Crystal record: NbWMo2Si2Ge6 (Imm2)

NbWMo2Si2Ge6 was derived from WMoSiGe3 (Amm2; itself made from MoGe2 by substitution) by replacing 50% of the W by Nb in an ordered pattern.

How was it computed?
r2SCAN: meta-GGA DFT (VASP), gave the structure
PBEsol: plane-wave DFT (VASP), relaxed for itself
SevenNet-l3i5: machine-learned potential, relaxed for itself
revTPSS: meta-GGA DFT (VASP), at the r2SCAN geometry

Computing times, on virtual CPUs of a shared Intel Xeon server
Method | k-points | One run
r2SCAN (VASP) | 7×7×7 | 2.9 min on 8 CPUs
PBEsol (VASP) | 7×7×7 | 3.2 min on 6 CPUs
revTPSS (VASP) | 7×7×7 | 5.8 min on 2 CPUs
r2SCAN-L (VASP) | 7×7×7 | 2.6 min on 8 CPUs
SevenNet-l3i5 | n/a | 1.1 s on 1 CPU
One run is the wall time to compute the 12-atom cell from scratch, at fixed geometry with those k-points, plus any analysis of its bands, orbitals and charges, which differs between methods.

Optical values are for the mean permittivity over polarisations, from direct transitions, broadened by 0.1 eV or more, and lack excitons, local fields and phonons. They have a k-mesh of their own (10×10×10), which can leave them a few per cent off. Free electrons have Gaussian fillings of 0.2 eV here, and an assumed damping of 0.1 eV. In tests on known metals, the reflectance of orange or red light was typically 5 points off, but up to 30 in coloured ones such as copper and gold. In tests on known crystals, the index and extinction at 193 nm were typically 0.1 off, and at times 0.6.

Where are the atoms?
The crystal is orthorhombic (Imm2). Its primitive cell in extended XYZ format, in Å:
12
Lattice="0 -4.6779 0 4.6776 -2.339 4.092 -4.6776 2.339 4.092" pbc="T T T"
Si -0.021 0 2.78
Si 0.021 -2.339 6.872
Ge -0.011 0 5.425
Ge 0.011 -2.339 1.333
Ge -2.339 -2.339 2.756
Ge 2.339 -2.339 2.746
Ge -2.339 -2.339 5.437
Ge 2.339 -2.339 5.443
Mo -4.67 -2.339 4.091
Mo -0.008 -2.339 4.091
Nb 2.339 -4.678 4.07
W -2.339 0 4.062

What does the calculation predict?
Property | r2SCAN | PBEsol | SevenNet-l3i5 | revTPSS
Formation energy (eV/atom) | −0.142 | −0.282 | −0.171 | n/a
Volume per atom (Å³) | 14.92 | 14.75 | 15.13 | n/a
Reflectance at 589 nm (%) | 56.3 | 57.0 | n/a | 56.6
Refractive index at 589 nm | 5.56 | 5.39 | n/a | 5.40
Extinction coefficient at 193 nm | 3.63 | 3.95 | n/a | 3.95
Bulk modulus (GPa) | n/a | n/a | 166 | n/a

It has no band gap in r2SCAN, and the states at the Fermi level are mainly Mo d and Nb d.

What is known of its stability?
At 0 K, SevenNet-l3i5 finds no imaginary vibration in a supercell of 24 atoms.